Crystal record: AuAsSe4 (C2/c)

AuAsSe4 was derived from AuPO4 (C2/c) by replacing P by As, then replacing O by Se.

Method
We optimised the atoms and lattice with plane-wave HSE06 in VASP, keeping the symmetry. For comparison we relaxed it with r2SCAN (VASP) and the machine-learned potential SevenNet-l3i5.

Computing times, on virtual CPUs of a shared Intel Xeon server
Method | k-points | One run
HSE06 (VASP) | 3×3×2 | 5.6 min on 12 CPUs
r2SCAN (VASP) | 4×4×3 | 5 min on 2 CPUs
MS2 (VASP) | 4×4×3 | 8.5 min on 1 CPU
OFR2 (VASP) | 4×4×3 | 13 min on 1 CPU
r2SCANh (VASP) | 2×2×2 | 2.5 min on 4 CPUs
SevenNet-l3i5 | n/a | under 1 s on 1 CPU
One run is the wall time to compute the 12-atom cell from scratch, at fixed geometry with those k-points, plus any analysis of its bands, orbitals and charges, which differs between methods. Semilocal runs correct the energies, forces and stresses of HSE06 (VASP) for a coarse k-mesh, and a single run's time leaves them out.

A machine-learned potential finds that this structure, once disturbed, distorts and gains at least 11 meV per atom. The HSE06 k-mesh is coarse, which can put its gap about 0.05 eV off.

Structure
The crystal is monoclinic (C2/c). Its primitive cell in POSCAR format:
AuAsSe4
1.0
4.6253 -4.0205 -0.1296
4.6253 4.0205 -0.1296
-1.4464 0 9.2954
Se As Au
8 2 2
Direct
0.7522 0.2369 0.0461
0.2478 0.7631 0.9539
0.7631 0.2478 0.4539
0.2369 0.7522 0.5461
0.1796 0.2895 0.7966
0.8204 0.7105 0.2034
0.7105 0.8204 0.7034
0.2895 0.1796 0.2966
0.9284 0.0716 0.25
0.0716 0.9284 0.75
0 0.5 0
0.5 0 0.5

Properties
Band gap (eV): HSE06 gives 1.24, r2SCAN gives 0.72
Formation energy (eV/atom): HSE06 gives 0.017, r2SCAN gives 0.007, SevenNet-l3i5 gives −0.010
Volume per atom (Å³): HSE06 gives 28.68, r2SCAN gives 28.09, SevenNet-l3i5 gives 27.55
Bulk modulus (GPa): SevenNet-l3i5 gives 11
Harmonic-mean electron mass (m_e): r2SCAN gives 0.718

In HSE06 the gap is indirect. PBEsol in the program VASP disagrees on the harmonic-mean electron mass, giving 0.525 m_e.

Stability
At 0 K, SevenNet-l3i5 finds no imaginary vibration in a supercell of 48 atoms.